Relaxed structures from a DFT study of interstitial P in ZnTe (F-43m)

They can include metastable forms and reference structures, such as a clean host or a free molecule. Learned potentials proposed many of the starting structures, and made any amorphous part.

A periodic cell (PTe27Zn27, charge -3), relaxed in r2SCAN+rVV10:
55
Lattice="9.1221 0 -9.1221 0 9.1221 -9.1221 9.1221 9.1221 0" pbc="T T T"
Te 13.756 13.713 -17.012
Te 10.666 10.67 -16.7
Te 16.735 16.739 -16.732
Zn 15.029 12.301 -15.034
Zn 12.377 14.987 -14.99
Te 10.628 7.615 -13.67
Te 13.696 10.291 -13.662
Te 7.614 10.638 -13.673
P 13.656 13.562 -13.696
Te 16.996 13.696 -13.744
Te 13.678 16.991 -13.692
Te 10.35 13.717 -13.612
Zn 14.959 14.969 -12.393
Zn 12.319 12.304 -12.319
Zn 12.15 6.104 -12.147
Zn 9.094 9.104 -12.086
Te 7.502 7.492 -10.749
Te 10.676 10.654 -10.684
Te 16.715 10.659 -10.655
Te 10.63 4.567 -10.629
Te 13.666 7.616 -10.624
Te 4.575 10.636 -10.629
Te 7.62 13.655 -10.624
Te 10.635 16.738 -10.637
Te 13.621 13.694 -10.355
Zn 6.169 9.105 -9.153
Zn 9.133 0.049 -9.115
Zn 6.08 3.051 -9.072
Zn 9.12 6.189 -9.131
Zn 12.084 9.109 -9.098
Zn 9.122 12.08 -9.121
Zn 3.003 6.116 -9.026
Te 7.621 4.57 -7.62
Te 4.577 7.618 -7.621
Te 13.668 10.636 -7.618
Te 7.563 10.657 -7.564
Te 10.624 13.655 -7.62
Te 10.726 7.504 -7.519
Zn 9.152 9.112 -6.162
Zn 6.097 0.084 -6.098
Zn 3.043 3.052 -6.086
Zn 9.082 3.064 -6.065
Zn 0.094 6.11 -6.114
Zn 6.1 6.104 -6.1
Zn 3.03 9.053 -6.095
Te 4.564 4.574 -4.562
Te 7.622 7.618 -4.583
Te 10.633 10.639 -4.577
Zn 0.05 3.056 -3.05
Zn 3.029 0.083 -3.028
Zn 6.087 3.049 -3.036
Zn 9.015 6.121 -2.999
Zn 6.117 9.032 -3.01
Zn 6.126 6.121 -0.101
Zn 3.058 3.062 -0.041

A periodic cell (PTe27Zn27, charge -1), relaxed in r2SCAN+rVV10:
55
Lattice="9.1221 0 -9.1221 0 9.1221 -9.1221 9.1221 9.1221 0" pbc="T T T"
Te 13.756 13.648 -16.764
Te 10.707 10.709 -16.69
Te 16.57 16.711 -16.572
Zn 9.1 12.129 -15.208
Zn 12.211 15.116 -15.221
Zn 15.095 18.214 -15.094
Te 10.687 13.534 -13.768
Te 16.774 13.647 -13.767
Te 10.658 7.554 -13.744
Te 13.738 10.545 -13.744
Te 7.593 10.597 -13.696
Te 13.665 16.642 -13.662
Zn 9.456 15.346 -12.25
Zn 9.148 9.09 -12.203
Zn 6.111 12.146 -12.159
Zn 12.223 12.082 -12.221
Zn 15.237 15.117 -12.217
P 11.497 16.319 -11.501
Te 7.672 13.641 -10.775
Te 10.671 4.568 -10.672
Te 7.61 7.555 -10.693
Te 13.738 7.553 -10.659
Te 10.679 10.582 -10.679
Te 16.683 10.707 -10.713
Te 13.779 13.537 -10.694
Te 4.594 10.655 -10.631
Te 9.681 16.441 -9.674
Zn 12.272 15.352 -9.476
Zn 9.174 12.194 -9.174
Zn 6.196 15.146 -9.183
Zn 6.092 3.007 -9.098
Zn 9.144 6.093 -9.142
Zn 6.122 9.106 -9.146
Zn 12.203 9.088 -9.144
Zn 8.861 0.39 -8.871
Te 4.579 7.554 -7.688
Te 7.668 10.618 -7.66
Te 10.783 13.641 -7.688
Te 7.626 4.538 -7.626
Te 10.692 7.554 -7.607
Te 13.697 10.596 -7.595
Zn 9.196 15.146 -6.207
Zn 6.11 6.073 -6.105
Zn 3.063 9.062 -6.146
Zn 9.158 9.107 -6.111
Zn 6.125 12.101 -6.123
Zn 12.158 12.141 -6.113
Te 4.593 4.523 -4.598
Te 7.687 7.557 -4.576
Te 10.639 10.65 -4.582
Zn 0.025 3.076 -3.073
Zn 3.092 6.08 -3.093
Zn 6.139 9.06 -3.065
Zn 2.981 0.145 -2.962
Zn 3.074 3.077 -0.022

A periodic cell (PTe27Zn27, charge +1), relaxed in r2SCAN+rVV10:
55
Lattice="9.1221 0 -9.1221 0 9.1221 -9.1221 9.1221 9.1221 0" pbc="T T T"
Te 10.754 10.579 -16.779
Te 13.58 13.593 -16.715
Te 16.216 16.615 -16.447
Zn 9.107 6.216 -15.301
Te 10.63 7.642 -13.724
Te 7.564 10.636 -13.665
Te 13.705 10.665 -13.692
Te 10.597 13.63 -13.705
Te 16.745 13.721 -13.727
Te 13.564 16.679 -13.624
Zn 6.105 6.092 -12.185
Zn 12.133 6.11 -12.213
Zn 9.122 9.132 -12.162
Zn 15.146 9.104 -12.189
Zn 12.146 12.148 -12.18
Zn 9.173 15.272 -12.136
Te 11.039 16.703 -10.798
Te 10.635 4.576 -10.671
Te 7.609 7.595 -10.66
Te 13.621 7.609 -10.658
Te 4.693 10.71 -10.666
Te 10.623 10.652 -10.652
Te 16.608 10.741 -10.741
Te 13.742 13.614 -10.704
Te 7.638 13.792 -10.596
Zn 6.047 3.06 -9.089
Zn 3.248 6.001 -9.12
Zn 15.027 6.013 -9.138
Zn 9.128 6.097 -9.134
Zn 17.29 9.027 -9.085
Zn 6.145 9.136 -9.12
Zn 12.128 9.145 -9.118
Zn 9.138 12.193 -9.133
P 1.056 8.232 -8.523
Te 10.63 13.77 -7.665
Te 7.616 4.549 -7.624
Te 4.665 7.595 -7.597
Te 10.626 7.603 -7.604
Te 7.627 10.676 -7.609
Te 13.6 10.7 -7.601
Zn 9.037 2.993 -6.099
Zn 2.998 3.16 -6.111
Zn 6.159 6.096 -6.052
Zn 12.102 6.06 -6.099
Zn 9.132 9.152 -6.095
Zn 6.104 12.19 -6.088
Zn 3.154 9.108 -6.049
Zn 5.816 0.131 -5.907
Te 4.57 4.602 -4.578
Te 10.633 10.71 -4.605
Te 7.645 7.639 -4.533
Zn 3.171 0.252 -3.141
Zn 0.022 3.108 -3.091
Zn 6.162 3.182 -3.053
Zn 3.063 3.038 -0.135

A periodic cell (PTe27Zn27, charge -2, atomic moments summing to 0.6 μB), relaxed in r2SCAN+rVV10:
55
Lattice="9.1221 0 -9.1221 0 9.1221 -9.1221 9.1221 9.1221 0" pbc="T T T"
Te 13.758 13.701 -16.94
Te 10.669 10.659 -16.697
Te 16.735 16.747 -16.725
Zn 15.038 12.231 -15.05
Zn 12.363 15.116 -15.009
Te 10.614 7.581 -13.669
Te 13.69 10.322 -13.676
Te 7.634 10.65 -13.664
P 13.651 13.685 -13.711
Te 16.915 13.678 -13.742
Te 13.678 17.07 -13.69
Te 10.43 13.701 -13.607
Zn 14.968 15.088 -12.39
Zn 12.319 12.231 -12.321
Zn 12.157 6.087 -12.151
Zn 6.086 12.166 -12.158
Zn 9.101 9.101 -12.092
Te 7.514 7.506 -10.733
Te 10.677 10.644 -10.677
Te 16.715 10.646 -10.655
Te 10.632 4.561 -10.632
Te 13.67 7.587 -10.612
Te 4.581 10.648 -10.611
Te 7.62 13.65 -10.625
Te 10.642 16.746 -10.636
Te 13.625 13.678 -10.442
Zn 9.135 0.044 -9.112
Zn 6.081 3.05 -9.096
Zn 2.994 6.093 -9.064
Zn 9.115 6.165 -9.131
Zn 6.154 9.101 -9.144
Zn 12.096 9.103 -9.099
Zn 9.125 12.085 -9.118
Te 7.615 4.56 -7.614
Te 4.576 7.583 -7.631
Te 7.567 10.644 -7.566
Te 13.666 10.649 -7.636
Te 10.628 13.654 -7.616
Te 10.708 7.512 -7.534
Zn 6.117 0.125 -6.114
Zn 3.042 3.045 -6.085
Zn 9.101 3.061 -6.064
Zn 0.056 6.089 -6.125
Zn 6.094 6.087 -6.09
Zn 3.015 9.017 -6.106
Zn 9.146 9.104 -6.147
Te 4.562 4.559 -4.562
Te 7.632 7.586 -4.575
Te 10.612 10.652 -4.581
Zn 3.009 0.125 -3.009
Zn 0.026 3.054 -3.048
Zn 9.054 6.105 -2.975
Zn 6.119 9.014 -3.005
Zn 6.149 6.106 -0.068
Zn 3.057 3.059 -0.023

A periodic cell (PTe27Zn27, atomic moments summing to 0.6 μB), relaxed in r2SCAN+rVV10:
55
Lattice="9.1221 0 -9.1221 0 9.1221 -9.1221 9.1221 9.1221 0" pbc="T T T"
Te 13.751 13.636 -16.773
Te 10.706 10.691 -16.686
Te 16.578 16.726 -16.566
Zn 12.234 15.156 -15.254
Te 13.738 10.553 -13.751
Te 10.72 13.565 -13.78
Te 16.779 13.637 -13.764
Te 10.66 7.565 -13.725
Te 7.615 10.622 -13.68
Te 13.711 16.659 -13.694
Zn 9.156 9.1 -12.187
Zn 12.231 12.084 -12.218
Zn 15.273 15.142 -12.227
Zn 9.356 15.205 -12.249
P 11.45 16.279 -11.433
Te 10.673 4.56 -10.67
Te 7.624 7.561 -10.688
Te 13.728 7.565 -10.658
Te 4.577 10.63 -10.659
Te 10.69 10.602 -10.677
Te 16.677 10.708 -10.725
Te 13.807 13.547 -10.717
Te 7.651 13.65 -10.736
Te 9.691 16.469 -9.721
Zn 12.267 15.185 -9.379
Zn 6.116 9.105 -9.165
Zn 9.178 12.177 -9.171
Zn 6.154 15.172 -9.159
Zn 6.102 3.017 -9.094
Zn 9.152 6.085 -9.145
Zn 12.201 9.099 -9.142
Zn 8.809 0.42 -8.842
Te 4.568 7.549 -7.704
Te 7.66 10.613 -7.669
Te 10.75 13.654 -7.668
Te 7.631 4.547 -7.625
Te 10.691 7.563 -7.619
Te 13.691 10.62 -7.605
Zn 9.181 15.167 -6.158
Zn 9.102 3.026 -6.087
Zn 6.113 6.087 -6.113
Zn 3.071 9.05 -6.133
Zn 9.162 9.109 -6.121
Zn 6.132 12.105 -6.131
Zn 12.18 12.158 -6.1
Zn 5.995 0.034 -5.983
Te 4.593 4.55 -4.595
Te 7.694 7.557 -4.572
Te 10.65 10.641 -4.591
Zn 3.027 0.074 -3.054
Zn 6.091 3.034 -3.057
Zn 0.042 3.069 -3.074
Zn 3.083 6.079 -3.077
Zn 6.126 9.058 -3.072
Zn 3.071 3.058 -0.037

A periodic cell (PTe27Zn27, charge +1), relaxed in r2SCAN+rVV10:
55
Lattice="9.1221 0 -9.1221 0 9.1221 -9.1221 9.1221 9.1221 0" pbc="T T T"
Zn 12.17 12.147 -18.212
Zn 15.188 15.185 -18.224
Te 10.624 10.652 -16.693
Te 13.693 13.649 -16.699
Te 16.613 16.825 -16.743
Zn 12.144 9.153 -15.171
Zn 15.205 12.147 -15.173
Zn 12.143 15.125 -15.173
Zn 8.961 6.303 -15.123
Zn 9.103 12.144 -15.146
Zn 6.089 9.032 -14.999
Te 13.667 10.651 -13.652
Te 16.754 13.661 -13.684
Te 10.609 7.657 -13.63
Te 7.587 10.626 -13.608
Te 10.616 13.646 -13.624
Te 13.707 16.561 -13.612
Zn 6.132 5.978 -12.065
Zn 12.106 6.118 -12.135
Zn 3.2 9.024 -12.098
Zn 9.11 9.142 -12.057
Zn 15.176 9.143 -12.137
Zn 6.06 12.145 -12.124
Zn 12.146 12.145 -12.114
Zn 9.094 15.178 -12.124
Te 13.69 7.552 -10.662
Te 10.574 16.82 -10.7
Te 10.656 4.516 -10.636
Te 7.605 7.557 -10.586
Te 4.584 10.62 -10.595
Te 10.657 10.633 -10.552
Te 16.684 10.678 -10.626
Te 7.576 13.654 -10.613
Te 13.633 13.661 -10.565
Zn 3.07 6.293 -9.23
Zn 12.102 8.939 -9.156
Zn 9.096 0.066 -9.098
Zn 9.079 5.973 -9.105
Zn 6.132 9.131 -9.073
Zn 6.022 3.047 -9.046
Zn 9.146 12.178 -9.042
Te 10.366 14.174 -7.821
Te 10.601 7.455 -7.584
Te 4.559 7.648 -7.577
Te 13.708 10.354 -7.577
Te 7.549 4.511 -7.531
Te 7.639 10.626 -7.532
P 11.382 10.965 -6.796
Zn 2.856 3.928 -6.2
Zn 6.047 6.106 -6.074
Zn 9.023 8.93 -6.075
Te 4.558 4.623 -4.498
Te 7.522 7.539 -4.494
Te 10.603 10.345 -4.472
Zn 0.017 3.05 -3.039

A periodic cell (PTe64Zn64, charge -1), relaxed in r2SCAN+rVV10:
129
Lattice="-12.1628 0 12.1628 0 12.1628 12.1628 -12.1628 12.1628 0" pbc="T T T"
Zn -3.113 3.139 0.038
Zn -6.05 6.036 0.024
Zn -0.361 0.49 0.354
Zn -9.157 12.142 2.99
Zn -6.124 3.076 3.07
Zn -0.038 3.137 3.11
Zn -3.07 6.127 3.071
Zn -3.218 0.127 3.217
Te -7.617 7.602 4.545
Te -10.666 10.644 4.537
Te -4.577 4.58 4.577
Te -13.708 13.739 4.609
Zn -6.085 0.003 6.087
Zn -9.136 3.048 6.105
Zn -3.069 3.078 6.123
Zn -0.022 6.039 6.052
Zn -6.085 6.122 6.085
Zn -9.126 9.136 6.059
Zn -12.172 12.174 6.068
Te -7.6 4.575 7.6
Te -10.645 7.608 7.59
Te -4.543 7.601 7.618
Te -13.689 10.648 7.595
Te -7.599 10.641 7.598
Te -16.741 13.694 7.615
Te -10.645 13.681 7.597
Te -13.691 16.728 7.613
Zn -12.158 3.089 9.121
Zn -6.104 3.05 9.135
Zn -9.116 6.107 9.113
Zn -12.166 9.13 9.117
Zn -6.06 9.136 9.125
Zn -15.218 12.166 9.123
Zn -9.12 12.168 9.118
Zn -12.158 15.214 9.122
Zn -2.993 12.141 9.153
Zn -15.184 18.246 9.166
Te -10.646 4.6 10.644
Te -13.691 7.608 10.64
Te -7.591 7.608 10.644
Te -16.745 10.638 10.629
Te -10.645 10.645 10.644
Te -19.794 13.7 10.645
Te -13.685 13.685 10.639
Te -7.597 13.681 10.644
Te -16.725 16.718 10.643
Te -10.638 16.724 10.637
Te -13.627 19.778 10.566
Te -4.537 10.644 10.665
Te -11.701 22.621 11.705
Zn -12.149 18.295 12.149
Zn -9.122 3.093 12.158
Zn -12.176 6.104 12.175
Zn -15.22 9.134 12.156
Zn -9.118 9.13 12.166
Zn -18.263 12.178 12.152
Zn -12.169 12.172 12.168
Zn -6.069 12.173 12.17
Zn -15.197 15.214 12.169
Zn -9.123 15.214 12.157
Zn -18.227 18.252 12.163
Zn -15.111 21.301 12.15
Te -19.817 10.63 13.603
Te -10.563 19.775 13.627
Te -13.712 4.61 13.713
Te -16.739 7.612 13.684
Te -10.641 7.607 13.691
Te -13.686 10.639 13.685
Te -7.595 10.647 13.688
Te -16.719 13.68 13.675
Te -10.639 13.685 13.686
Te -4.609 13.739 13.708
Te -19.746 16.737 13.686
Te -13.663 16.736 13.663
Te -7.613 16.726 13.692
Te -16.687 19.762 13.654
Te -22.797 13.849 13.791
Te -13.934 22.88 13.934
Zn -12.15 21.3 15.109
Zn -12.158 9.133 15.22
Zn -18.29 9.151 15.168
Zn -15.211 12.162 15.21
Zn -9.124 12.166 15.217
Zn -18.241 15.195 15.201
Zn -12.17 15.213 15.197
Zn -21.278 18.25 15.206
Zn -15.195 18.235 15.193
Zn -9.164 18.244 15.186
Zn -18.217 21.271 15.167
Te -13.684 7.612 16.74
Te -16.722 10.622 16.724
Te -10.63 10.637 16.745
Te -19.769 13.65 16.692
Te -13.675 13.679 16.72
Te -7.615 13.692 16.744
Te -22.785 16.733 16.741
Te -16.712 16.712 16.713
Te -10.642 16.717 16.726
Te -19.731 19.755 16.697
Te -13.654 19.761 16.685
Te -16.777 22.786 16.777
Zn -18.236 12.163 18.232
Zn -21.272 15.173 18.223
Zn -15.201 15.195 18.24
Zn -18.232 18.23 18.231
Zn -12.164 18.251 18.225
Zn -21.255 21.255 18.248
Zn -15.168 21.27 18.216
Zn -15.168 9.15 18.292
Zn -12.154 12.176 18.264
Te -19.732 16.669 19.732
Te -13.685 16.736 19.746
Te -22.76 19.627 19.657
Te -16.697 19.754 19.731
Te -19.719 22.794 19.719
Te -13.6 10.627 19.82
Te -16.692 13.648 19.766
Te -10.644 13.697 19.796
Zn -21.249 18.195 21.248
Zn -24.032 21.333 21.23
Zn -18.223 15.172 21.27
Zn -15.206 18.25 21.276
Zn -18.247 21.254 21.253
Zn -21.283 24.311 21.286
P -22.11 22.365 22.121
Te -13.798 13.85 22.794
Te -16.741 16.733 22.782
Te -19.651 19.622 22.758
Zn -21.217 21.325 24.037

A periodic cell (PTe64Zn64, charge +1), relaxed in r2SCAN+rVV10:
129
Lattice="-12.1628 0 12.1628 0 12.1628 12.1628 -12.1628 12.1628 0" pbc="T T T"
Zn -6.049 6.063 0.031
P -11.014 11.398 0.642
Zn -0.082 3.001 3.008
Zn -9.157 6.157 3.034
Zn -6.142 3.109 3.06
Zn -3.294 0.092 3.205
Te -10.653 10.686 4.519
Te -4.564 4.585 4.561
Te -7.599 7.633 4.554
Te -13.714 13.669 4.562
Zn -9.153 9.144 6.049
Zn -6.138 0.057 6.121
Zn -9.134 3.117 6.054
Zn -3.036 3.084 6.082
Zn -6.076 6.12 6.075
Zn -15.204 9.133 6.07
Zn -6.068 12.134 6.097
Zn -12.165 12.168 6.086
Zn -9.134 15.201 6.084
Te -7.594 4.593 7.592
Te -10.663 7.624 7.579
Te -4.558 7.629 7.607
Te -13.688 10.649 7.594
Te -7.636 10.646 7.588
Te -16.705 13.711 7.591
Te -10.654 13.69 7.602
Te -13.68 16.75 7.612
Zn -8.973 0.193 9
Zn -12.136 3.071 9.107
Zn -6.007 3.124 9.087
Zn -15.208 6.093 9.117
Zn -9.131 6.116 9.083
Zn -3.008 6.149 9.126
Zn -18.207 9.13 9.114
Zn -12.168 9.138 9.118
Zn -6.133 9.12 9.101
Zn -15.19 12.191 9.109
Zn -9.139 12.172 9.123
Zn -3.137 12.155 9.083
Zn -12.166 15.219 9.124
Zn -6.119 15.21 9.114
Zn -9.131 18.245 9.121
Te -10.645 4.589 10.622
Te -13.684 7.604 10.634
Te -7.63 7.602 10.641
Te -16.695 10.65 10.626
Te -10.653 10.648 10.645
Te -4.643 10.654 10.629
Te -19.646 13.731 10.617
Te -13.681 13.699 10.642
Te -7.633 13.702 10.642
Te -10.656 16.747 10.643
Te -16.691 16.781 10.642
Te -13.682 19.834 10.687
Zn -9.023 3.118 12.032
Zn -6.138 6.054 12.147
Zn -3.25 9.028 12.134
Zn -12.169 6.102 12.16
Zn -21.088 9.029 12.176
Zn -15.191 9.13 12.157
Zn -9.137 9.132 12.163
Zn -0.914 12.067 12.227
Zn -18.179 12.169 12.166
Zn -12.165 12.181 12.162
Zn -6.137 12.182 12.175
Zn -15.187 15.242 12.152
Zn -9.138 15.231 12.168
Zn -3.14 15.254 12.183
Zn -12.158 18.271 12.171
Te -10.651 19.844 13.644
Te -13.695 4.554 13.657
Te -16.686 7.593 13.684
Te -10.651 7.604 13.686
Te -19.668 10.639 13.696
Te -13.679 10.65 13.681
Te -7.634 10.651 13.697
Te -22.58 13.719 13.668
Te -16.694 13.711 13.68
Te -10.656 13.706 13.683
Te -4.65 13.733 13.697
Te -19.78 16.712 13.698
Te -13.682 16.758 13.687
Te -7.645 16.771 13.691
Te -16.835 19.697 13.716
Te -14.173 22.657 13.92
Zn -12.197 21.375 15.142
Zn -15.181 6.085 15.218
Zn -9.159 6.072 15.203
Zn -18.176 9.114 15.223
Zn -12.165 9.137 15.202
Zn -6.141 9.122 15.222
Zn -15.189 12.181 15.201
Zn -9.143 12.195 15.207
Zn -18.219 15.213 15.202
Zn -12.161 15.238 15.2
Zn -15.208 18.269 15.214
Zn -21.134 12.156 15.283
Te -13.663 7.607 16.732
Te -16.684 10.651 16.739
Te -10.648 10.655 16.727
Te -13.676 13.706 16.72
Te -7.636 13.718 16.732
Te -22.834 16.669 16.686
Te -16.722 16.737 16.729
Te -10.662 16.78 16.71
Te -19.811 19.746 16.738
Te -13.679 19.797 16.704
Te -19.7 13.712 16.776
Te -16.853 22.787 16.82
Zn -9.153 9.124 18.241
Zn -12.169 12.182 18.23
Zn -15.208 15.211 18.238
Zn -24.315 18.242 18.24
Zn -18.257 18.251 18.239
Zn -12.199 18.272 18.239
Zn -15.176 9.128 18.261
Te -16.757 13.704 19.746
Te -10.646 13.732 19.732
Te -19.789 16.733 19.75
Te -16.718 19.763 19.746
Te -13.68 10.68 19.785
Te -13.691 16.725 19.767
Te -22.827 19.792 19.8
Te -19.765 22.797 19.759
Zn -12.181 9.187 21.326
Te -13.837 13.776 22.728
Te -22.462 22.79 22.677
Te -16.753 16.738 22.78
Te -19.673 19.694 22.768

A periodic cell (PTe64Zn64, atomic moments summing to 0.6 μB), relaxed in r2SCAN+rVV10:
129
Lattice="-12.1628 0 12.1628 0 12.1628 12.1628 -12.1628 12.1628 0" pbc="T T T"
Zn -3.112 3.116 0.041
Zn -6.05 6.044 0.031
Zn -0.367 0.463 0.356
Zn -9.136 12.133 3.021
Zn -6.122 3.067 3.071
Zn -0.037 3.111 3.109
Zn -3.061 6.114 3.066
Zn -3.197 0.104 3.203
Te -4.573 4.574 4.576
Te -7.608 7.611 4.554
Te -10.656 10.643 4.558
Te -13.702 13.721 4.615
Zn -6.082 0.026 6.085
Zn -9.137 3.052 6.111
Zn -3.07 3.068 6.124
Zn -0.029 6.048 6.056
Zn -12.163 6.091 6.076
Zn -6.086 6.108 6.086
Zn -15.184 9.118 6.078
Zn -9.123 9.131 6.076
Zn -12.17 12.168 6.087
Zn -9.114 15.172 6.064
Te -7.606 4.58 7.608
Te -10.648 7.611 7.6
Te -4.555 7.611 7.608
Te -13.688 10.645 7.604
Te -7.603 10.646 7.604
Te -16.741 13.694 7.624
Te -10.642 13.682 7.602
Te -13.689 16.726 7.617
Zn -9.116 0.002 9.118
Zn -12.158 3.08 9.126
Zn -6.111 3.052 9.139
Zn -15.198 6.087 9.12
Zn -9.124 6.105 9.123
Zn -12.167 9.13 9.125
Zn -6.076 9.131 9.124
Zn -3.024 12.135 9.134
Zn -15.211 12.169 9.124
Zn -9.123 12.168 9.123
Zn -12.158 15.208 9.124
Zn -6.065 15.17 9.113
Zn -15.211 18.245 9.136
Te -13.689 7.608 10.643
Te -7.6 7.611 10.649
Te -16.731 10.643 10.636
Te -10.644 10.646 10.645
Te -13.682 13.684 10.64
Te -7.6 13.681 10.645
Te -16.734 16.718 10.646
Te -10.638 16.724 10.639
Te -13.664 19.768 10.598
Te -10.652 4.593 10.651
Te -4.557 10.643 10.657
Te -19.797 13.687 10.652
Te -11.638 22.594 11.618
Zn -9.13 3.08 12.157
Zn -12.178 6.102 12.178
Zn -6.081 6.091 12.166
Zn -15.21 9.133 12.158
Zn -9.125 9.131 12.167
Zn -18.255 12.172 12.151
Zn -12.165 12.171 12.166
Zn -6.084 12.169 12.174
Zn -15.2 15.209 12.164
Zn -9.125 15.207 12.158
Zn -12.158 18.272 12.155
Zn -15.175 21.294 12.168
Te -19.814 10.626 13.609
Te -13.705 4.596 13.707
Te -16.729 7.613 13.687
Te -10.642 7.608 13.689
Te -13.682 10.641 13.683
Te -7.603 10.645 13.689
Te -16.723 13.679 13.677
Te -10.639 13.684 13.684
Te -4.611 13.722 13.708
Te -19.76 16.729 13.685
Te -13.673 16.73 13.674
Te -7.614 16.726 13.689
Te -16.713 19.765 13.677
Te -10.595 19.774 13.654
Te -22.794 13.801 13.784
Te -13.889 22.865 13.891
Zn -9.122 6.086 15.199
Zn -18.274 9.144 15.177
Zn -12.158 9.134 15.21
Zn -6.081 9.12 15.189
Zn -15.204 12.165 15.203
Zn -9.123 12.169 15.213
Zn -18.241 15.199 15.196
Zn -12.164 15.209 15.2
Zn -15.199 18.24 15.198
Zn -9.136 18.249 15.204
Zn -12.165 21.295 15.171
Te -13.684 7.616 16.734
Te -16.72 10.633 16.72
Te -10.635 10.643 16.732
Te -19.762 13.656 16.698
Te -13.676 13.679 16.723
Te -7.622 13.694 16.744
Te -22.79 16.73 16.739
Te -16.715 16.709 16.714
Te -10.641 16.717 16.731
Te -19.743 19.746 16.704
Te -13.673 19.763 16.71
Te -16.775 22.791 16.779
Zn -18.24 12.158 18.235
Zn -15.198 15.198 18.24
Zn -18.232 18.229 18.231
Zn -21.246 21.28 18.223
Zn -15.178 9.145 18.276
Zn -12.153 12.172 18.255
Te -19.734 16.672 19.734
Te -22.746 19.658 19.666
Te -16.701 19.745 19.74
Te -19.71 22.796 19.714
Te -13.608 10.627 19.817
Te -16.7 13.655 19.759
Te -10.651 13.685 19.798
Te -13.684 16.73 19.758
Zn -24.133 21.234 21.216
Zn -18.221 21.277 21.245
Zn -21.254 18.189 21.255
P -22.078 22.329 22.089
Te -19.656 19.649 22.746
Te -13.791 13.81 22.789
Te -16.737 16.729 22.788
Zn -21.204 21.234 24.124

A periodic cell (PTe27Zn27, charge -1), relaxed in r2SCAN+rVV10:
55
Lattice="9.1221 0 -9.1221 0 9.1221 -9.1221 9.1221 9.1221 0" pbc="T T T"
Zn 18.163 18.153 -18.138
Te 13.647 13.563 -16.719
Te 10.524 10.546 -16.593
Te 16.647 16.627 -16.617
Zn 9.128 12.165 -15.174
Zn 12.199 15.18 -15.177
Zn 9.114 6.026 -15.127
Zn 6.041 9.094 -15.098
Zn 12.122 9.052 -15.139
Te 7.701 10.581 -13.699
Te 13.679 10.585 -13.652
Te 10.66 13.656 -13.658
Te 10.654 7.502 -13.59
Te 16.724 13.603 -13.605
Te 13.652 16.703 -13.567
Zn 9.131 15.179 -12.161
Zn 6.094 6.054 -12.113
Zn 9.177 9.094 -12.112
Zn 15.197 9.083 -12.112
Zn 12.188 12.143 -12.133
Zn 3.066 9.01 -11.848
Te 13.681 7.522 -10.606
Te 7.607 7.601 -10.62
Te 10.692 10.603 -10.591
Te 16.7 10.585 -10.568
Te 7.715 13.703 -10.56
Te 13.673 13.658 -10.582
Te 10.661 4.452 -10.523
Te 10.509 16.585 -10.532
P 4.101 9.946 -9.966
Zn 6.079 9.177 -9.172
Zn 6.063 3.012 -9.059
Zn 9.133 6.041 -9.149
Zn 12.187 9.059 -9.056
Zn 9.184 12.129 -9.058
Zn 6.051 15.118 -9.078
Zn 3.001 6.04 -9.033
Zn 3.083 11.842 -9.029
Te 7.627 4.54 -7.604
Te 10.635 7.545 -7.569
Te 4.534 7.608 -7.599
Te 7.604 10.616 -7.599
Te 13.675 10.601 -7.526
Te 10.659 13.605 -7.486
Zn 6.194 6.234 -6.238
Zn 9.124 9.116 -6.059
Zn 6.093 12.133 -6.052
Zn 3.059 2.968 -5.912
Te 4.641 4.783 -4.799
Te 7.617 7.592 -4.536
Te 10.625 10.494 -4.466
Zn 6.539 3.388 -3.355
Zn 0.031 2.971 -2.967
Zn 3.08 5.933 -2.985
Te 4.355 2.564 -2.577

A periodic cell (PTe27Zn27, charge -1), relaxed in r2SCAN+rVV10:
55
Lattice="9.1221 0 -9.1221 0 9.1221 -9.1221 9.1221 9.1221 0" pbc="T T T"
Zn 15.3 15.263 -18.185
Te 16.904 16.794 -16.861
Te 10.652 10.608 -16.837
Te 13.785 13.633 -16.753
Zn 12.217 15.127 -15.253
Zn 15.329 18.163 -15.332
Zn 18.165 15.27 -15.239
Te 13.861 16.577 -13.807
Te 10.654 7.606 -13.723
Te 7.617 10.621 -13.731
Te 13.692 10.608 -13.707
Te 10.657 13.625 -13.744
Te 16.738 13.704 -13.692
Zn 6.129 6.051 -12.15
Zn 12.16 6.138 -12.17
Zn 9.153 9.143 -12.193
Zn 6.133 12.146 -12.167
Zn 12.182 12.146 -12.186
Zn 9.163 15.179 -12.2
Zn 12.409 17.996 -12.221
Zn 15.217 9.165 -12.112
Zn 8.905 3.336 -11.869
Te 7.625 7.608 -10.661
Te 4.582 10.601 -10.692
Te 7.638 13.673 -10.651
Te 13.675 13.677 -10.658
Te 10.827 16.547 -10.705
Te 10.704 4.638 -10.593
Te 13.696 7.551 -10.638
Te 10.674 10.624 -10.642
Te 16.354 10.511 -10.223
Zn 3.09 6.015 -9.055
Zn 9.129 6.1 -9.129
Zn 6.113 9.146 -9.128
Zn 12.21 9.105 -9.126
Zn 3.098 12.169 -9.122
Zn 9.161 12.165 -9.127
Zn 5.938 3.177 -8.978
Te 10.694 7.516 -7.653
Te 7.605 4.603 -7.58
Te 4.62 7.577 -7.603
Te 7.669 10.611 -7.585
Te 10.631 13.679 -7.563
Te 13.658 10.633 -7.537
Zn 9.132 3.01 -6.162
Zn 3.057 9.114 -6.152
Zn 3.119 3.172 -6.078
Zn 9.206 9.049 -6.132
Zn 6.142 6.125 -6.005
Zn 6.138 12.128 -6.048
Te 11.1 10.351 -4.845
Te 4.606 4.593 -4.512
Te 7.642 7.627 -4.534
P 9.257 10.324 -3.11
Zn 0.732 0.661 -0.969
